Computed properties of Mg2RuPdZn (Imm2)

This crystal was derived from Ca2IrPdZn (Imm2) by replacing Ir by Ru, then replacing Ca by Mg.

How was it computed?
The geometry is from r2SCAN (VASP, 520 eV cutoff) under symmetry constraints. Values from PBEsol (VASP), the machine-learned potential MACE-MPA-0 and SOGGA11 (VASP) follow a separate relaxation.

Computing times, on virtual CPUs of a shared Intel Xeon server
Method | k-points | One run
r2SCAN (VASP) | 11×11×11 | not given
r2SCAN (GPAW) | 11×11×11 | 8.4 min on 8 CPUs
PBEsol (VASP) | 11×11×11 | not given
SOGGA11 (VASP) | 11×11×11 | not given
MACE-MPA-0 | n/a | under 1 s on 1 CPU
One run is the wall time to compute the 5-atom cell from scratch, at fixed geometry with those k-points, plus any analysis of its bands, orbitals and charges, which differs between methods.

SOGGA11 is a GGA of the Minnesota family, which keeps the gradient expansion to second order and was otherwise fitted to molecules. The density of states is a broadened average over interpolated bands, and can be 20% or more from the value at the Fermi level itself.

Where are the atoms?
The crystal is orthorhombic (Imm2). Its primitive cell in POSCAR format:
Mg2RuPdZn
1.0
-1.8477 3.8154 2.9692
1.8477 -3.8154 2.9692
1.8477 3.8154 -2.9692
Mg Zn Pd Ru
2 1 1 1
Direct
0.7064 0.9987 0.7076
0.2911 0.9987 0.2924
0.9913 0.4913 0.5
0.2728 0.2728 0
0.7224 0.7224 0

What does the calculation predict?
Formation energy (eV/atom): r2SCAN gives −0.172, PBEsol gives −0.126, MACE-MPA-0 gives −0.180, SOGGA11 gives −0.190
Volume per atom (Å³): r2SCAN gives 16.75, PBEsol gives 16.63, MACE-MPA-0 gives 17.51, SOGGA11 gives 17.75
Bulk modulus (GPa): MACE-MPA-0 gives 77
Density of states at E_F (states/eV per atom): r2SCAN gives 0.29, PBEsol gives 0.37, SOGGA11 gives 0.44

It has no band gap in r2SCAN, and the states at the Fermi level are mainly Ru d.

What is known of its stability?
At 0 K, MACE-MPA-0 finds a vibration that is very soft or unstable.